Relaxed structures: NiCu4

Films of NiCu4 with (101) faces were cut to different thicknesses. Each has the bulk's composition, and bare surfaces. Indices refer to the conventional cell of the ordered crystal (I4/mmm). On the cubic axes of the simpler crystal in which Ni and Cu aren't told apart, (101) is of the type {551}. The in-plane lattice was held at the bulk's, and all atoms relaxed.

The (101) surface of NiCu4 (I4/mmm), 5.0 Å film, relaxed in r2SCAN:
10
Lattice="2.5146 0 0 -1.2573 8.9404 0 0 0 17.4763" pbc="T T F"
Cu 1.257 1.755 6.52
Cu 1.257 4.662 6.919
Ni 0 0.069 7.731
Cu 0 6.747 7.864
Cu 0 2.916 8.2
Cu 1.257 4.967 9.277
Cu 1.257 1.136 9.612
Ni 1.257 7.814 9.745
Cu 0 3.22 10.557
Cu 0 6.128 10.956

The (101) surface of NiCu4 (I4/mmm), 5.0 Å film, relaxed in PBEsol:
10
Lattice="2.5066 0 0 -1.2533 8.9097 0 0 0 17.4763" pbc="T T F"
Cu 1.253 1.789 6.523
Cu 1.253 4.589 6.901
Ni 0 0.099 7.748
Cu 0 6.724 7.833
Cu 0 2.886 8.24
Cu 1.253 4.969 9.236
Cu 1.253 1.132 9.643
Ni 1.253 7.757 9.728
Cu 0 3.267 10.576
Cu 0 6.067 10.954

The (101) surface of NiCu4 (I4/mmm), 7.4 Å film, relaxed in r2SCAN:
15
Lattice="2.5146 0 0 -1.2573 8.9404 0 0 0 19.9566" pbc="T T F"
Cu 1.257 1.504 6.587
Cu 1.257 5.084 7.056
Ni 1.257 8.607 7.577
Cu 0 3.147 7.921
Cu 0 6.7 8.426
Cu 1.257 1.221 9.029
Cu 1.257 4.721 9.474
Ni 1.257 8.235 9.978
Cu 0 2.809 10.483
Cu 0 6.309 10.928
Cu 1.257 0.83 11.53
Cu 1.257 4.383 12.036
Ni 1.257 7.863 12.38
Cu 0 2.447 12.9
Cu 0 6.026 13.369

The (101) surface of NiCu4 (I4/mmm), 7.4 Å film, relaxed in PBEsol:
15
Lattice="2.5066 0 0 -1.2533 8.9097 0 0 0 19.9566" pbc="T T F"
Cu 1.253 1.505 6.593
Cu 1.253 5.068 7.064
Ni 1.253 8.58 7.575
Cu 0 3.138 7.931
Cu 0 6.679 8.432
Cu 1.253 1.215 9.03
Cu 1.253 4.707 9.477
Ni 1.253 8.207 9.978
Cu 0 2.797 10.479
Cu 0 6.289 10.927
Cu 1.253 0.826 11.524
Cu 1.253 4.366 12.026
Ni 1.253 7.834 12.381
Cu 0 2.436 12.893
Cu 0 5.999 13.363

The (101) surface of NiCu4 (I4/mmm), 9.9 Å film, relaxed in r2SCAN:
20
Lattice="2.5146 0 0 -1.2573 8.9404 0 0 0 22.4369" pbc="T T F"
Cu 1.257 1.505 6.589
Cu 1.257 5.097 7.07
Ni 1.257 8.595 7.56
Cu 0 3.156 7.927
Cu 0 6.705 8.447
Cu 1.257 1.211 9.009
Cu 1.257 4.736 9.483
Ni 1.257 8.232 9.986
Cu 0 2.796 10.473
Cu 0 6.339 10.959
Cu 1.257 0.838 11.478
Cu 1.257 4.382 11.964
Ni 1.257 7.886 12.451
Cu 0 2.442 12.954
Cu 0 5.967 13.428
Cu 1.257 0.472 13.99
Cu 1.257 4.022 14.51
Ni 1.257 7.523 14.877
Cu 0 2.081 15.367
Cu 0 5.673 15.848

The (101) surface of NiCu4 (I4/mmm), 9.9 Å film, relaxed in PBEsol:
20
Lattice="2.5066 0 0 -1.2533 8.9097 0 0 0 22.4369" pbc="T T F"
Cu 1.253 1.506 6.6
Cu 1.253 5.08 7.079
Ni 1.253 8.567 7.565
Cu 0 3.147 7.94
Cu 0 6.682 8.455
Cu 1.253 1.207 9.015
Cu 1.253 4.721 9.49
Ni 1.253 8.203 9.987
Cu 0 2.787 10.475
Cu 0 6.318 10.961
Cu 1.253 0.835 11.476
Cu 1.253 4.366 11.962
Ni 1.253 7.86 12.45
Cu 0 2.432 12.947
Cu 0 5.946 13.422
Cu 1.253 0.471 13.982
Cu 1.253 4.007 14.496
Ni 1.253 7.496 14.872
Cu 0 2.073 15.357
Cu 0 5.648 15.837
